Relaxed structures: Zr4NbN5

The amount of O in Zr4NbN5 was varied, by putting it in place of one N atom (next to 6 Zr) in cells of 30, 20 and 10 atoms. In each cell the atoms and the lattice relaxed.

Zr4NbN5 (C2/m), relaxed in PBE (VASP):
{"group": "C2/m", "cell": {"a": 10.692, "b": 3.23, "c": 7.89, "beta": 119.45}, "sites": [["N", "2c", 0, 0, 0.5], ["N", "4i", 0.0999, 0.5, 0.8996], ["N", "4i", 0.2017, 0, 0.3004], ["Nb", "2a", 0, 0, 0], ["Zr", "4i", 0.098, 0.5, 0.3933], ["Zr", "4i", 0.2045, 0, 0.804]]}

O substituting for N (next to 6 Zr) in Zr4NbN5 (C2/m), 6.67% O, relaxed in r2SCAN (VASP):
{"group": "C2/m", "cell": {"a": 10.712, "b": 9.662, "c": 7.896, "beta": 119.63}, "sites": [["N", "4h", 0, 0.3308, 0.5], ["N", "4i", 0.0995, 0.5, 0.9001], ["N", "4i", 0.2028, 0, 0.3059], ["N", "8j", 0.1035, 0.1646, 0.8967], ["N", "8j", 0.2046, 0.3342, 0.3052], ["Nb", "2a", 0, 0, 0], ["Nb", "4g", 0, 0.3282, 0], ["O", "2c", 0, 0, 0.5], ["Zr", "4i", 0.0961, 0.5, 0.3919], ["Zr", "4i", 0.2142, 0, 0.8116], ["Zr", "8j", 0.0982, 0.1716, 0.3844], ["Zr", "8j", 0.2073, 0.3338, 0.8043]]}

O substituting for N (next to 6 Zr) in Zr4NbN5 (C2/m), 6.67% O, relaxed in PBE (VASP):
{"group": "C2/m", "cell": {"a": 10.719, "b": 9.682, "c": 7.903, "beta": 119.56}, "sites": [["N", "4h", 0, 0.3307, 0.5], ["N", "4i", 0.0981, 0.5, 0.9008], ["N", "4i", 0.2011, 0, 0.3027], ["N", "8j", 0.1016, 0.1648, 0.8981], ["N", "8j", 0.2031, 0.3342, 0.3021], ["Nb", "2a", 0, 0, 0], ["Nb", "4g", 0, 0.3288, 0], ["O", "2c", 0, 0, 0.5], ["Zr", "4i", 0.0972, 0.5, 0.394], ["Zr", "4i", 0.2124, 0, 0.8116], ["Zr", "8j", 0.0996, 0.1716, 0.3872], ["Zr", "8j", 0.205, 0.3338, 0.8034]]}

O substituting for N (next to 6 Zr) in Zr4NbN5 (C2/m), 10% O, relaxed in r2SCAN (VASP):
{"group": "P-1", "cell": {"a": 5.591, "b": 6.446, "c": 7.207, "alpha": 102.99, "beta": 97.38, "gamma": 106.65}, "sites": [["N", "1f", 0.5, 0, 0.5], ["N", "2i", 0.099, 0.6964, 0.696], ["N", "2i", 0.1108, 0.204, 0.6944], ["N", "2i", 0.2984, 0.5963, 0.0986], ["N", "2i", 0.3145, 0.1092, 0.1042], ["Nb", "2i", 0.0052, 0.7651, 0.0089], ["O", "1h", 0.5, 0.5, 0.5], ["Zr", "2i", 0.1882, 0.1337, 0.3864], ["Zr", "2i", 0.1898, 0.6544, 0.3853], ["Zr", "2i", 0.3864, 0.5507, 0.8121], ["Zr", "2i", 0.3868, 0.0467, 0.8015]]}

O substituting for N (next to 6 Zr) in Zr4NbN5 (C2/m), 10% O, relaxed in PBE (VASP):
{"group": "P-1", "cell": {"a": 5.592, "b": 6.459, "c": 7.221, "alpha": 103.01, "beta": 97.29, "gamma": 106.75}, "sites": [["N", "1f", 0.5, 0, 0.5], ["N", "2i", 0.0995, 0.6978, 0.6972], ["N", "2i", 0.1076, 0.2032, 0.6997], ["N", "2i", 0.2953, 0.5965, 0.0995], ["N", "2i", 0.3092, 0.106, 0.1027], ["Nb", "2i", 0.0034, 0.7625, 0.0023], ["O", "1h", 0.5, 0.5, 0.5], ["Zr", "2i", 0.1891, 0.1365, 0.3896], ["Zr", "2i", 0.1899, 0.6538, 0.3888], ["Zr", "2i", 0.388, 0.5515, 0.8125], ["Zr", "2i", 0.3917, 0.0471, 0.8004]]}

O substituting for N (next to 6 Zr) in Zr4NbN5 (C2/m), 20% O, relaxed in r2SCAN (VASP):
10
Lattice="0 -3.2166 0 -5.3813 1.6083 0.0191 -1.4431 1.6083 -6.854" pbc="T T T"
N -2.962 0 -6.132
Zr -4.486 1.608 -5.535
N -5.814 0 -4.752
Zr -1.855 0 -4.219
O -3.412 1.608 -3.417
Zr -4.97 0 -2.616
N -1.01 0 -2.083
Zr -2.339 -1.608 -1.3
N -3.863 0 -0.703
Nb 0 0 0

O substituting for N (next to 6 Zr) in Zr4NbN5 (C2/m), 20% O, relaxed in PBE (VASP):
10
Lattice="0 -3.2242 0 -5.3807 1.6121 0.0146 -1.4487 1.6121 -6.8715" pbc="T T T"
N -2.936 0 -6.156
Zr -4.467 1.612 -5.553
N -5.825 0 -4.791
Zr -1.856 0 -4.209
O -3.415 1.612 -3.428
Zr -4.973 0 -2.648
N -1.004 0 -2.066
Zr -2.362 -1.612 -1.304
N -3.893 0 -0.701
Nb 0 0 0
